Relaxed structures: CuTe

Biaxial strain was applied to a sheet of CuTe in its plane. Positive strain is tensile. Only the atoms relaxed in the strained cells.

A sheet of CuTe, +0.5% biaxial strain in its plane, relaxed in PBEsol (GPAW):
4
Lattice="3.1988 0 0 0 3.981 0 0 0 16.893" pbc="T T F"
Te 0 0 6.549
Cu 0 1.991 8.187
Cu 1.599 0 8.706
Te 1.599 1.991 10.344

A sheet of CuTe, +1% biaxial strain in its plane, relaxed in PBEsol (GPAW):
4
Lattice="3.2147 0 0 0 4.0008 0 0 0 16.893" pbc="T T F"
Te 0 0 6.558
Cu 0 2 8.19
Cu 1.607 0 8.703
Te 1.607 2 10.335

A sheet of CuTe, +1.5% biaxial strain in its plane, relaxed in PBEsol (GPAW):
4
Lattice="3.2306 0 0 0 4.0206 0 0 0 16.893" pbc="T T F"
Te 0 0 6.568
Cu 0 2.01 8.193
Cu 1.615 0 8.7
Te 1.615 2.01 10.325
